Relaxed structures: HfSn2Pt2S10

One point defect at a time was put into HfSn2Pt2S10: S vacancy (site 10 of 10); S-on-Pt antisite (site 2 of 2); Cu interstitial. The perfect cell has 45 atoms. Its lattice was held, and the atoms relaxed.

HfSn2Pt2S10 (P3m1), relaxed in r2SCAN+rVV10 (our DFT code):
{"group": "P3m1", "cell": {"a": 3.607, "c": 28.076}, "sites": [["Hf", "1a", 0, 0, 0.0135], ["Pt", "1a", 0, 0, 0.2112], ["Pt", "1a", 0, 0, 0.3876], ["S", "1b", "1/3", "2/3", 0.1683], ["S", "1b", "1/3", "2/3", 0.3452], ["S", "1b", "1/3", "2/3", 0.5337], ["S", "1b", "1/3", "2/3", 0.7484], ["S", "1b", "1/3", "2/3", 0.9619], ["S", "1c", "2/3", "1/3", 0.0652], ["S", "1c", "2/3", "1/3", 0.2536], ["S", "1c", "2/3", "1/3", 0.4304], ["S", "1c", "2/3", "1/3", 0.6393], ["S", "1c", "2/3", "1/3", 0.854], ["Sn", "1a", 0, 0, 0.5865], ["Sn", "1a", 0, 0, 0.8012]]}

HfSn2Pt2S10 (P3m1), relaxed in rVV10 (our DFT code):
{"group": "P3m1", "cell": {"a": 3.674, "c": 27.692}, "sites": [["Hf", "1a", 0, 0, 0.9868], ["Pt", "1a", 0, 0, 0.6111], ["Pt", "1a", 0, 0, 0.7888], ["S", "1b", "1/3", "2/3", 0.0392], ["S", "1b", "1/3", "2/3", 0.2541], ["S", "1b", "1/3", "2/3", 0.4684], ["S", "1b", "1/3", "2/3", 0.6548], ["S", "1b", "1/3", "2/3", 0.8329], ["S", "1c", "2/3", "1/3", 0.145], ["S", "1c", "2/3", "1/3", 0.3591], ["S", "1c", "2/3", "1/3", 0.567], ["S", "1c", "2/3", "1/3", 0.7451], ["S", "1c", "2/3", "1/3", 0.9343], ["Sn", "1a", 0, 0, 0.1995], ["Sn", "1a", 0, 0, 0.4137]]}

HfSn2Pt2S10 (P3m1), relaxed in vdW-DF3-opt2 (Quantum ESPRESSO):
{"group": "P3m1", "cell": {"a": 3.623, "c": 27.258}, "sites": [["Hf", "1a", 0, 0, 0.0147], ["Pt", "1a", 0, 0, 0.2131], ["Pt", "1a", 0, 0, 0.3866], ["S", "1b", "1/3", "2/3", 0.1688], ["S", "1b", "1/3", "2/3", 0.3428], ["S", "1b", "1/3", "2/3", 0.5296], ["S", "1b", "1/3", "2/3", 0.7458], ["S", "1b", "1/3", "2/3", 0.9615], ["S", "1c", "2/3", "1/3", 0.068], ["S", "1c", "2/3", "1/3", 0.2568], ["S", "1c", "2/3", "1/3", 0.4308], ["S", "1c", "2/3", "1/3", 0.6398], ["S", "1c", "2/3", "1/3", 0.8559], ["Sn", "1a", 0, 0, 0.5848], ["Sn", "1a", 0, 0, 0.8009]]}

A neutral S vacancy (site 10 of 10) in HfSn2Pt2S10 (P3m1), 45-atom cell, relaxed in r2SCAN+rVV10 (our DFT code):
{"group": "P31m", "cell": {"a": 6.247, "c": 28.076}, "sites": [["Hf", "3c", 0, 0.3832, 0.0161], ["Pt", "3c", 0, 0.3333, 0.2102], ["Pt", "3c", 0, 0.3333, 0.3873], ["S", "1a", 0, 0, 0.1675], ["S", "1a", 0, 0, 0.3449], ["S", "1a", 0, 0, 0.5339], ["S", "1a", 0, 0, 0.7492], ["S", "2b", "1/3", "2/3", 0.1672], ["S", "2b", "1/3", "2/3", 0.3449], ["S", "2b", "1/3", "2/3", 0.5339], ["S", "2b", "1/3", "2/3", 0.7495], ["S", "2b", "1/3", "2/3", 0.9599], ["S", "3c", 0, 0.6666, 0.6397], ["S", "3c", 0, 0.6667, 0.4302], ["S", "3c", 0, 0.6667, 0.2526], ["S", "3c", 0, 0.6679, 0.8553], ["S", "3c", 0, 0.6987, 0.0639], ["Sn", "3c", 0, 0.3329, 0.8022], ["Sn", "3c", 0, 0.3333, 0.5868]]}

A neutral S vacancy (site 10 of 10) in HfSn2Pt2S10 (P3m1), 45-atom cell, relaxed in rVV10 (our DFT code):
{"group": "P31m", "cell": {"a": 6.363, "c": 27.692}, "sites": [["Hf", "3c", 0, 0.3855, 0.0155], ["Pt", "3c", 0, 0.3333, 0.3885], ["Pt", "3c", 0, 0.3334, 0.2104], ["S", "1a", 0, 0, 0.1665], ["S", "1a", 0, 0, 0.3447], ["S", "1a", 0, 0, 0.5317], ["S", "1a", 0, 0, 0.7469], ["S", "2b", "1/3", "2/3", 0.1661], ["S", "2b", "1/3", "2/3", 0.3447], ["S", "2b", "1/3", "2/3", 0.5317], ["S", "2b", "1/3", "2/3", 0.7473], ["S", "2b", "1/3", "2/3", 0.9582], ["S", "3c", 0, 0.6666, 0.6411], ["S", "3c", 0, 0.6667, 0.4326], ["S", "3c", 0, 0.6667, 0.2541], ["S", "3c", 0, 0.6686, 0.8567], ["S", "3c", 0, 0.7006, 0.0638], ["Sn", "3c", 0, 0.3327, 0.8017], ["Sn", "3c", 0, 0.3334, 0.5865]]}

A neutral S-on-Pt antisite (site 2 of 2) in HfSn2Pt2S10 (P3m1), 45-atom cell, relaxed in r2SCAN+rVV10 (our DFT code):
{"group": "P31m", "cell": {"a": 6.247, "c": 28.076}, "sites": [["Hf", "1a", 0, 0, 0.013], ["Hf", "2b", "1/3", "2/3", 0.013], ["Pt", "1a", 0, 0, 0.2098], ["Pt", "2b", "1/3", "2/3", 0.2097], ["Pt", "2b", "1/3", "2/3", 0.3874], ["S", "1a", 0, 0, 0.3879], ["S", "3c", 0, 0.3333, 0.0647], ["S", "3c", 0, 0.3334, 0.8544], ["S", "3c", 0, 0.3338, 0.2523], ["S", "3c", 0, 0.3342, 0.6408], ["S", "3c", 0, 0.3433, 0.4323], ["S", "3c", 0, 0.6605, 0.3431], ["S", "3c", 0, 0.6667, 0.9615], ["S", "3c", 0, 0.6667, 0.7488], ["S", "3c", 0, 0.6669, 0.167], ["S", "3c", 0, 0.6677, 0.5352], ["Sn", "1a", 0, 0, 0.5884], ["Sn", "1a", 0, 0, 0.8016], ["Sn", "2b", "1/3", "2/3", 0.5878], ["Sn", "2b", "1/3", "2/3", 0.8016]]}

A neutral S-on-Pt antisite (site 2 of 2) in HfSn2Pt2S10 (P3m1), 45-atom cell, relaxed in rVV10 (our DFT code):
{"group": "P31m", "cell": {"a": 6.363, "c": 27.692}, "sites": [["Hf", "1a", 0, 0, 0.0129], ["Hf", "2b", "1/3", "2/3", 0.0129], ["Pt", "1a", 0, 0, 0.2101], ["Pt", "2b", "1/3", "2/3", 0.2101], ["Pt", "2b", "1/3", "2/3", 0.3888], ["S", "1a", 0, 0, 0.3889], ["S", "3c", 0, 0.3333, 0.0654], ["S", "3c", 0, 0.3334, 0.8553], ["S", "3c", 0, 0.3338, 0.254], ["S", "3c", 0, 0.3347, 0.642], ["S", "3c", 0, 0.3418, 0.4349], ["S", "3c", 0, 0.658, 0.343], ["S", "3c", 0, 0.6667, 0.9605], ["S", "3c", 0, 0.6668, 0.7462], ["S", "3c", 0, 0.6669, 0.1661], ["S", "3c", 0, 0.6679, 0.5327], ["Sn", "1a", 0, 0, 0.5879], ["Sn", "1a", 0, 0, 0.8008], ["Sn", "2b", "1/3", "2/3", 0.5871], ["Sn", "2b", "1/3", "2/3", 0.8008]]}

A neutral S-on-Pt antisite (site 2 of 2) in HfSn2Pt2S10 (P3m1), 45-atom cell, relaxed in vdW-DF3-opt2 (Quantum ESPRESSO):
{"group": "P31m", "cell": {"a": 6.276, "c": 27.258}, "sites": [["Hf", "1a", 0, 0, 0.0145], ["Hf", "2b", "1/3", "2/3", 0.0145], ["Pt", "1a", 0, 0, 0.2122], ["Pt", "2b", "1/3", "2/3", 0.2122], ["Pt", "2b", "1/3", "2/3", 0.3865], ["S", "1a", 0, 0, 0.3868], ["S", "3c", 0, 0.3333, 0.0678], ["S", "3c", 0, 0.3335, 0.856], ["S", "3c", 0, 0.3341, 0.2561], ["S", "3c", 0, 0.3349, 0.6407], ["S", "3c", 0, 0.3417, 0.4329], ["S", "3c", 0, 0.659, 0.3406], ["S", "3c", 0, 0.6667, 0.9613], ["S", "3c", 0, 0.6668, 0.746], ["S", "3c", 0, 0.6671, 0.1681], ["S", "3c", 0, 0.6682, 0.5305], ["Sn", "1a", 0, 0, 0.5863], ["Sn", "1a", 0, 0, 0.801], ["Sn", "2b", "1/3", "2/3", 0.5854], ["Sn", "2b", "1/3", "2/3", 0.801]]}

A neutral Cu interstitial in HfSn2Pt2S10 (P3m1), 45-atom cell, spin-polarized, relaxed in r2SCAN+rVV10 (our DFT code):
46
Lattice="0 6.247 0 -5.4101 -3.1235 0 0 0 28.0759" pbc="T T T"
Hf -3.608 0.001 0.552
Hf -0.001 0.001 0.552
Hf -1.804 3.124 0.552
S -1.804 -1.041 2
S -3.608 2.083 2
S -0.001 2.083 2
S -5.407 1.039 4.819
S -1.8 1.039 4.819
S -3.604 4.163 4.819
Pt -3.604 -0.002 6.019
Pt -5.407 3.122 6.019
Pt -1.8 3.122 6.019
S -5.407 -1.043 7.207
S -3.604 2.081 7.207
S -1.8 5.204 7.207
S -5.406 1.039 9.696
S -1.8 1.039 9.696
S -3.603 4.163 9.696
Pt -3.603 -0.002 10.884
Pt -5.406 3.121 10.884
Pt -1.8 3.121 10.884
S -5.406 -1.043 12.086
S -3.603 2.08 12.086
S -1.8 5.204 12.084
S -1.802 1.019 14.922
S -3.587 4.174 14.922
S -0.017 4.174 14.922
Sn -3.646 0.022 16.394
Sn -5.368 3.146 16.394
Sn -1.802 3.076 16.394
S -5.409 -1.042 17.918
S -3.606 2.082 17.918
S -1.802 5.205 17.857
Cu -1.81 -1.037 20.02
S -3.562 -2.049 21.2
S -1.81 0.986 21.2
S -0.056 4.197 21.2
Sn -3.604 -0.001 22.771
Sn -0.015 -0.001 22.771
Sn -1.81 3.137 22.771
S -1.81 -1.038 24.243
S -3.613 2.086 24.229
S -0.006 2.086 24.229
S -3.609 -2.082 27.179
S -1.805 1.043 27.179
S 0 4.165 27.179

A neutral Cu interstitial in HfSn2Pt2S10 (P3m1), 45-atom cell, spin-polarized, relaxed in rVV10 (our DFT code):
46
Lattice="0 6.3634 0 -5.5109 -3.1817 0 0 0 27.6923" pbc="T T T"
Hf -3.673 -0.001 0.57
Hf -5.51 3.181 0.57
Hf -1.836 3.181 0.57
S -5.51 -1.061 2.02
S -3.673 2.12 2.02
S -1.836 5.302 2.02
S -5.504 1.056 4.721
S -1.83 1.056 4.721
S -3.667 4.238 4.721
Pt -3.667 -0.004 5.936
Pt -5.504 3.177 5.936
Pt -1.83 3.177 5.936
S -5.504 -1.065 7.142
S -3.667 2.117 7.142
S -1.83 5.299 7.142
S -5.503 1.056 9.541
S -1.83 1.057 9.541
S -3.667 4.238 9.541
Pt -3.667 -0.004 10.748
Pt -5.503 3.177 10.748
Pt -1.83 3.177 10.748
S -5.504 -1.065 11.964
S -3.667 2.117 11.964
S -1.83 5.299 11.961
S -1.835 1.037 14.593
S -3.653 4.252 14.593
S -0.017 4.252 14.594
Sn -3.721 0.027 16.093
Sn -1.835 3.124 16.093
Sn -5.46 3.209 16.093
S -1.836 5.302 17.556
S -5.51 -1.061 17.654
S -3.673 2.12 17.654
Cu -1.854 -1.051 19.728
S -3.635 -2.08 20.897
S -1.854 1.006 20.897
S -0.069 4.282 20.898
Sn -3.68 0.004 22.508
Sn -0.026 0.003 22.508
Sn -1.853 3.203 22.508
S -1.852 -1.052 24.005
S -3.689 2.13 23.993
S -0.015 2.13 23.993
S -5.509 1.059 26.812
S -1.836 1.061 26.812
S -3.674 4.241 26.812
